Al2GaN2As (I4mm)

Al2GaN2As was derived from In2GaP2As (I4mm; itself made from InP by substitution) by replacing In by Al, then replacing P by N.

Method
Structure relaxed by r2SCAN in the program VASP. Relaxed separately: PBEsol (VASP) and the machine-learned potential PET-OMAD-S.

Computing times, on virtual CPUs of a shared Intel Xeon server
Method | k-points | One run
r2SCAN (VASP) | 11×11×11 | 3.2 min on 1 CPU
PBEsol (VASP) | 11×11×11 | 78 s on 1 CPU
LAK (VASP) | 11×11×11 | 4.2 min on 1 CPU
rMS-RPBEl (VASP) | 11×11×11 | 3.3 min on 1 CPU
HSE06 (VASP) | 10×10×10 | 19 min on 16 CPUs
PET-OMAD-S | n/a | under 1 s on 1 CPU
One run is the wall time to compute the 6-atom cell from scratch, at fixed geometry with those k-points, plus any analysis of its bands, orbitals and charges, which differs between methods. HSE06 (VASP) takes its exact exchange from every second k-point along each axis.

A machine-learned potential finds that this structure, once disturbed, distorts and gains at least 240 meV per atom. Optical values are for the mean permittivity over polarisations, from direct transitions, broadened by 0.1 eV or more, and lack excitons, local fields and phonons. They have a k-mesh of their own (18×18×18), which can leave them a few per cent off. Free electrons have Gaussian fillings of 0.2 eV here, and an assumed damping of 0.1 eV. In tests on known metals, the reflectance of orange or red light was typically 5 points off, but up to 30 in coloured ones such as copper and gold. In tests on known crystals, the index and extinction at 193 nm were typically 0.1 off, and at times 0.6. A review of the runs doubts the reflectance at 589 nm and refractive index at 589 nm, as the result may have an error that comes from the set-up or the analysis.

Structure
The crystal is tetragonal (I4mm). Its primitive cell in POSCAR format:
Al2GaN2As
1.0
-2.181 0 2.181
2.181 0 2.181
-2.181 7.894 0
N Ga As Al
2 1 1 2
Direct
0.8054 0.1946 0.3892
0.1692 0.8308 0.6616
0.6834 0.3166 0.6333
0.4784 0.5216 0.0431
0.0505 0.9495 0.8991
0.3131 0.6869 0.3738

Stability
At 0 K, PET-OMAD-S finds it unstable, with imaginary vibration in a supercell of 24 atoms (down to 76i cm⁻¹).

Properties
Formation energy (eV/atom): r2SCAN gives −0.289, PBEsol gives −0.279, PET-OMAD-S gives −0.286
Volume per atom (Å³): r2SCAN gives 12.52, PBEsol gives 12.52, PET-OMAD-S gives 12.44
Reflectance at 589 nm (%): r2SCAN gives 14.2, PBEsol gives 20.0
Refractive index at 589 nm: r2SCAN gives 1.72, PBEsol gives 1.70
Extinction coefficient at 193 nm: r2SCAN gives 2.05, PBEsol gives 2.07
Bulk modulus (GPa): PET-OMAD-S gives 124

It has no band gap in r2SCAN. It has none in HSE06 either. rMS-RPBEl in the program VASP disagrees on the formation energy, giving −0.101 eV/atom.